Relaxed structures: ZrCoBi

A uniaxial stress strained ZrCoBi along [110]. Positive strain is tensile. The atoms and the rest of the lattice relaxed, so that the only stress is the imposed one.

ZrCoBi (F-43m), -1.5% uniaxial strain along [110], relaxed in PBEsol (VASP):
{"group": "Imm2", "cell": {"a": 4.277, "b": 4.371, "c": 6.155}, "sites": [["Bi", "2a", 0, 0, 0.4986], ["Co", "2b", 0, 0.5, 0.2511], ["Zr", "2a", 0, 0, 0.0002]]}

ZrCoBi (F-43m), -1.5% uniaxial strain along [110], relaxed in r2SCAN (VASP):
{"group": "Imm2", "cell": {"a": 4.308, "b": 4.402, "c": 6.199}, "sites": [["Bi", "2a", 0, 0, 0.5012], ["Co", "2b", 0, 0.5, 0.7489], ["Zr", "2a", 0, 0, 0.9999]]}

ZrCoBi (F-43m), -1.5% uniaxial strain along [110], relaxed in LDA (SIESTA):
{"group": "Imm2", "cell": {"a": 4.251, "b": 4.345, "c": 6.118}, "sites": [["Bi", "2a", 0, 0, 0.5015], ["Co", "2b", 0, 0.5, 0.7487], ["Zr", "2a", 0, 0, 0.9998]]}

ZrCoBi (F-43m), -0.75% uniaxial strain along [110], relaxed in PBEsol (VASP):
{"group": "Imm2", "cell": {"a": 4.309, "b": 4.356, "c": 6.147}, "sites": [["Bi", "2a", 0, 0, 0.5007], ["Co", "2b", 0, 0.5, 0.7494], ["Zr", "2a", 0, 0, 0.9999]]}

ZrCoBi (F-43m), -0.75% uniaxial strain along [110], relaxed in r2SCAN (VASP):
{"group": "Imm2", "cell": {"a": 4.341, "b": 4.388, "c": 6.191}, "sites": [["Bi", "2a", 0, 0, 0.4994], ["Co", "2b", 0, 0.5, 0.2506], ["Zr", "2a", 0, 0, 0]]}

ZrCoBi (F-43m), -0.75% uniaxial strain along [110], relaxed in LDA (SIESTA):
{"group": "Imm2", "cell": {"a": 4.283, "b": 4.33, "c": 6.11}, "sites": [["Bi", "2a", 0, 0, 0.5007], ["Co", "2b", 0, 0.5, 0.7494], ["Zr", "2a", 0, 0, 0.9999]]}

ZrCoBi (F-43m), +0.75% uniaxial strain along [110], relaxed in PBEsol (VASP):
{"group": "Imm2", "cell": {"a": 4.327, "b": 4.374, "c": 6.133}, "sites": [["Bi", "2a", 0, 0, 0.5006], ["Co", "2b", 0, 0.5, 0.7494], ["Zr", "2a", 0, 0, 0.9999]]}

ZrCoBi (F-43m), +0.75% uniaxial strain along [110], relaxed in r2SCAN (VASP):
{"group": "Imm2", "cell": {"a": 4.359, "b": 4.406, "c": 6.178}, "sites": [["Bi", "2a", 0, 0, 0.5006], ["Co", "2b", 0, 0.5, 0.7494], ["Zr", "2a", 0, 0, 0]]}

ZrCoBi (F-43m), +0.75% uniaxial strain along [110], relaxed in LDA (SIESTA):
{"group": "Imm2", "cell": {"a": 4.301, "b": 4.348, "c": 6.096}, "sites": [["Bi", "2a", 0, 0, 0.5007], ["Co", "2b", 0, 0.5, 0.7493], ["Zr", "2a", 0, 0, 0.9999]]}

ZrCoBi (F-43m), +1.5% uniaxial strain along [110], relaxed in PBEsol (VASP):
{"group": "Imm2", "cell": {"a": 4.313, "b": 4.407, "c": 6.127}, "sites": [["Bi", "2a", 0, 0, 0.5012], ["Co", "2b", 0, 0.5, 0.7489], ["Zr", "2a", 0, 0, 0.9999]]}

ZrCoBi (F-43m), +1.5% uniaxial strain along [110], relaxed in r2SCAN (VASP):
{"group": "Imm2", "cell": {"a": 4.345, "b": 4.439, "c": 6.172}, "sites": [["Bi", "2a", 0, 0, 0.5011], ["Co", "2b", 0, 0.5, 0.7488], ["Zr", "2a", 0, 0, 0]]}

ZrCoBi (F-43m), +1.5% uniaxial strain along [110], relaxed in LDA (SIESTA):
{"group": "Imm2", "cell": {"a": 4.287, "b": 4.38, "c": 6.09}, "sites": [["Bi", "2a", 0, 0, 0.5014], ["Co", "2b", 0, 0.5, 0.7487], ["Zr", "2a", 0, 0, 0.9999]]}

ZrCoBi (F-43m), +1.5% uniaxial strain along [110], other dimensions held, relaxed in PBEsol (VASP):
{"group": "Imm2", "cell": {"a": 4.342, "b": 4.407, "c": 6.14}, "sites": [["Bi", "2a", 0, 0, 0.4992], ["Co", "2b", 0, 0.5, 0.2508], ["Zr", "2a", 0, 0, 0]]}

ZrCoBi (F-43m), +1.5% uniaxial strain along [110], other dimensions held, relaxed in r2SCAN (VASP):
{"group": "Imm2", "cell": {"a": 4.373, "b": 4.439, "c": 6.185}, "sites": [["Bi", "2a", 0, 0, 0.4992], ["Co", "2b", 0, 0.5, 0.2508], ["Zr", "2a", 0, 0, 0.9999]]}

ZrCoBi (F-43m), +1.5% uniaxial strain along [110], other dimensions held, relaxed in LDA (SIESTA):
{"group": "Imm2", "cell": {"a": 4.315, "b": 4.38, "c": 6.103}, "sites": [["Bi", "2a", 0, 0, 0.499], ["Co", "2b", 0, 0.5, 0.251], ["Zr", "2a", 0, 0, 0]]}
